Relaxed structures: Zr2CoS4

The amount of P in Zr2CoS4 was varied, by putting it in place of one S atom (site 4 of 4) in cells of 35, 14 and 7 atoms. In each cell the atoms and the lattice relaxed.

Zr2CoS4 (Cm), spin-polarized, relaxed in r2SCAN:
{"group": "Cm", "cell": {"a": 13.218, "b": 3.663, "c": 6.322, "beta": 117.86}, "sites": [["Co", "2a", 0.0002, 0, 0.0017], ["S", "2a", 0.0418, 0.5, 0.2057], ["S", "2a", 0.0501, 0, 0.7067], ["S", "2a", 0.3026, 0.5, 0.7888], ["S", "2a", 0.3035, 0, 0.2933], ["Zr", "2a", 0.1744, 0.5, 0.0085], ["Zr", "2a", 0.1764, 0, 0.4952]]}

P substituting for S (site 4 of 4) in Zr2CoS4 (Cm), 5% P, spin-polarized, relaxed in r2SCAN:
35
Lattice="6.6644 5.5035 0.0236 -3.699 5.5156 -5.6211 -2.9803 7.344 5.5856" pbc="T T T"
Co -3.646 5.509 -5.544
P -1.682 5.522 -4.454
S -1.682 9.189 -4.425
S 1.439 7.365 -3.959
S 1.393 11.021 -3.972
Zr -0.901 3.721 -2.83
Zr -0.853 7.318 -2.85
Zr -0.916 11.037 -2.753
S -3.152 7.345 -1.655
S 3.53 5.51 -1.616
S 3.502 9.171 -1.622
S -3.16 11.003 -1.648
S 0.013 1.842 -1.164
S 0.039 5.524 -1.191
S 0.039 12.877 -1.205
S 0.024 9.182 -1.14
Zr -2.299 5.518 -0.075
Zr -2.303 9.148 -0.053
Co 0.024 3.717 0.01
Zr 4.356 7.353 -0.035
Co 0.04 11.093 0.007
Zr -2.321 12.86 -0.045
Co -0.042 14.663 -0.016
Co -0.033 7.299 0.055
S 1.997 7.34 1.179
S 2.013 11.009 1.186
S 1.99 14.669 1.157
S -1.566 3.673 1.633
S -1.556 11.003 1.626
S -1.568 7.35 1.651
Zr 2.788 9.163 2.828
Zr 2.803 12.84 2.795
S 0.516 9.179 3.944
S 3.713 10.999 4.44
Zr 1.385 10.986 5.555

P substituting for S (site 4 of 4) in Zr2CoS4 (Cm), 5% P, spin-polarized, relaxed in PBEsol:
35
Lattice="6.5123 5.3611 0.034 -3.6139 5.3609 -5.5154 -2.8979 7.1474 5.4806" pbc="T T T"
Co 2.898 10.718 -5.45
P -1.748 5.357 -4.369
S 1.439 7.145 -3.865
S 1.436 10.722 -3.857
Zr -0.834 3.577 -2.747
Zr -0.833 7.143 -2.747
Zr -0.843 10.719 -2.741
S -3.136 7.145 -1.662
S -3.134 10.712 -1.672
S 3.378 5.366 -1.626
S 3.374 8.94 -1.628
S 0.091 1.787 -1.101
S 0.094 5.362 -1.113
S 0.097 8.931 -1.119
S 0.088 12.506 -1.108
Zr -2.261 5.363 -0.067
Zr -2.256 8.929 -0.067
Zr -2.28 12.504 -0.063
Co -0.005 3.582 0.035
Co 0 7.147 0.037
Zr 4.248 7.162 -0.03
Co 0.011 10.721 0.022
Co 0.004 14.294 0.011
S 1.923 3.567 1.149
S 1.922 14.301 1.144
S 1.923 7.149 1.155
S 1.923 10.722 1.153
S -1.468 3.575 1.639
S -1.468 7.15 1.636
S -1.46 10.721 1.62
Zr 2.767 8.937 2.777
Zr 2.767 12.512 2.771
S 0.471 8.936 3.845
S 3.711 10.728 4.405
Zr 1.351 10.714 5.446

P substituting for S (site 4 of 4) in Zr2CoS4 (Cm), 12.5% P, spin-polarized, relaxed in r2SCAN:
14
Lattice="6.6914 1.8561 0.0744 3.7403 -1.8333 5.6783 2.9388 -3.69 -5.6108" pbc="T T T"
P 4.917 -3.676 -4.402
S 8.085 -1.831 -3.924
Zr 5.774 -1.881 -2.786
S 3.534 -1.84 -1.573
S 10.2 -3.662 -1.507
S 6.689 -3.686 -1.139
S 6.69 0.01 -1.09
Zr 4.346 0.012 0.031
Co 6.723 -5.486 0.074
Co 6.762 -1.88 0.106
Zr 11.072 -1.827 0.074
S 8.738 -1.823 1.299
S 5.135 -1.852 1.695
Zr 9.5 0.058 2.905

P substituting for S (site 4 of 4) in Zr2CoS4 (Cm), 12.5% P, spin-polarized, relaxed in PBEsol:
14
Lattice="6.5261 1.7833 0.0322 3.6216 -1.789 5.5098 2.9096 -3.5795 -5.4796" pbc="T T T"
Co 2.923 -3.563 -5.433
P 4.787 -3.583 -4.331
S 7.968 -1.794 -3.832
Zr 5.692 -1.79 -2.717
S 9.926 -3.584 -1.603
S 3.386 -1.793 -1.643
S 6.627 -3.583 -1.084
S 6.613 0 -1.038
Zr 10.782 -1.789 -0.015
Zr 4.236 -0.012 -0.029
Co 6.533 -1.807 0.062
S 8.459 -1.79 1.177
S 5.066 -1.794 1.653
Zr 9.322 -0.008 2.797

P substituting for S (site 4 of 4) in Zr2CoS4 (Cm), 25% P, spin-polarized, relaxed in r2SCAN:
7
Lattice="0 3.688 0 -3.0041 0 5.63 6.8349 -1.844 0.0804" pbc="T T T"
Co 0.089 0 0.118
P 2.091 0 1.191
S 5.225 1.844 1.703
Zr 2.873 1.844 2.807
S 0.645 1.844 4.05
S 3.803 0 4.503
Zr 1.43 0 5.647

P substituting for S (site 4 of 4) in Zr2CoS4 (Cm), 25% P, spin-polarized, relaxed in PBEsol:
7
Lattice="0 3.5763 0 -2.9114 0 5.4811 6.5511 -1.7881 0.0395" pbc="T T T"
Co 0.024 0 0.051
P 1.886 0 1.15
S 5.089 1.788 1.646
Zr 2.819 1.788 2.768
S 0.499 1.788 3.843
S 3.722 0 4.438
Zr 1.334 0 5.443
